Relaxed structures: Nb4Al3

Biaxial strain was applied to Nb4Al3 in the (001) plane. Positive strain is tensile. The atoms and the rest of the lattice relaxed, so that the only stress is the imposed one.

Nb4Al3 (I4/mmm), -3% biaxial strain in the (001) plane, relaxed in r2SCAN (VASP):
{"group": "I4/mmm", "cell": {"a": 3.328, "c": 21.184}, "sites": [["Al", "2a", 0, 0, 0], ["Al", "4e", 0, 0, 0.2844], ["Nb", "4e", 0, 0, 0.1406], ["Nb", "4e", 0, 0, 0.4238]]}

Nb4Al3 (I4/mmm), -3% biaxial strain in the (001) plane, relaxed in PBEsol (VASP):
{"group": "I4/mmm", "cell": {"a": 3.309, "c": 21.067}, "sites": [["Al", "2a", 0, 0, 0], ["Al", "4e", 0, 0, 0.2849], ["Nb", "4e", 0, 0, 0.1403], ["Nb", "4e", 0, 0, 0.4239]]}

Nb4Al3 (I4/mmm), -1.5% biaxial strain in the (001) plane, relaxed in r2SCAN (VASP):
{"group": "I4/mmm", "cell": {"a": 3.379, "c": 20.907}, "sites": [["Al", "2a", 0, 0, 0], ["Al", "4e", 0, 0, 0.2846], ["Nb", "4e", 0, 0, 0.1407], ["Nb", "4e", 0, 0, 0.4237]]}

Nb4Al3 (I4/mmm), -1.5% biaxial strain in the (001) plane, relaxed in PBEsol (VASP):
{"group": "I4/mmm", "cell": {"a": 3.36, "c": 20.772}, "sites": [["Al", "2a", 0, 0, 0], ["Al", "4e", 0, 0, 0.2849], ["Nb", "4e", 0, 0, 0.1404], ["Nb", "4e", 0, 0, 0.4239]]}

Nb4Al3 (I4/mmm), +1.5% biaxial strain in the (001) plane, relaxed in r2SCAN (VASP):
{"group": "I4/mmm", "cell": {"a": 3.482, "c": 20.434}, "sites": [["Al", "2a", 0, 0, 0], ["Al", "4e", 0, 0, 0.2852], ["Nb", "4e", 0, 0, 0.141], ["Nb", "4e", 0, 0, 0.424]]}

Nb4Al3 (I4/mmm), +1.5% biaxial strain in the (001) plane, relaxed in PBEsol (VASP):
{"group": "I4/mmm", "cell": {"a": 3.463, "c": 20.269}, "sites": [["Al", "2a", 0, 0, 0], ["Al", "4e", 0, 0, 0.2853], ["Nb", "4e", 0, 0, 0.1407], ["Nb", "4e", 0, 0, 0.4243]]}

Nb4Al3 (I4/mmm), +3% biaxial strain in the (001) plane, relaxed in r2SCAN (VASP):
{"group": "I4/mmm", "cell": {"a": 3.534, "c": 20.236}, "sites": [["Al", "2a", 0, 0, 0], ["Al", "4e", 0, 0, 0.2855], ["Nb", "4e", 0, 0, 0.1411], ["Nb", "4e", 0, 0, 0.4243]]}

Nb4Al3 (I4/mmm), +3% biaxial strain in the (001) plane, relaxed in PBEsol (VASP):
{"group": "I4/mmm", "cell": {"a": 3.514, "c": 20.06}, "sites": [["Al", "2a", 0, 0, 0], ["Al", "4e", 0, 0, 0.2856], ["Nb", "4e", 0, 0, 0.1407], ["Nb", "4e", 0, 0, 0.4247]]}

Nb4Al3 (I4/mmm), +3% biaxial strain in the (001) plane, other dimensions held, relaxed in r2SCAN (VASP):
{"group": "I4/mmm", "cell": {"a": 3.534, "c": 20.656}, "sites": [["Al", "2a", 0, 0, 0], ["Al", "4e", 0, 0, 0.2856], ["Nb", "4e", 0, 0, 0.1407], ["Nb", "4e", 0, 0, 0.4234]]}

Nb4Al3 (I4/mmm), +3% biaxial strain in the (001) plane, other dimensions held, relaxed in PBEsol (VASP):
{"group": "I4/mmm", "cell": {"a": 3.514, "c": 20.501}, "sites": [["Al", "2a", 0, 0, 0], ["Al", "4e", 0, 0, 0.2857], ["Nb", "4e", 0, 0, 0.1402], ["Nb", "4e", 0, 0, 0.4238]]}
